Relaxed structures: HfZrO4

One point defect at a time was put into HfZrO4: Zr vacancy; Hf-on-Zr antisite; Hf vacancy. The perfect cell has 24 atoms. Its lattice was held, and the atoms relaxed.

A neutral Hf-on-Zr antisite in HfZrO4 (P-4m2), 24-atom cell, relaxed in PBE (VASP):
{"group": "I-4m2", "cell": {"a": 7.211, "c": 10.509}, "sites": [["Hf", "2b", 0, 0, 0.5], ["Hf", "8h", 0.2499, 0.2501, 0.25], ["O", "8i", 0, 0.2482, 0.5971], ["O", "8i", 0, 0.2493, 0.3462], ["O", "8i", 0, 0.2497, 0.0981], ["O", "8i", 0, 0.2517, 0.846], ["Zr", "2a", 0, 0, 0], ["Zr", "4f", 0, 0.5, 0.5006]]}
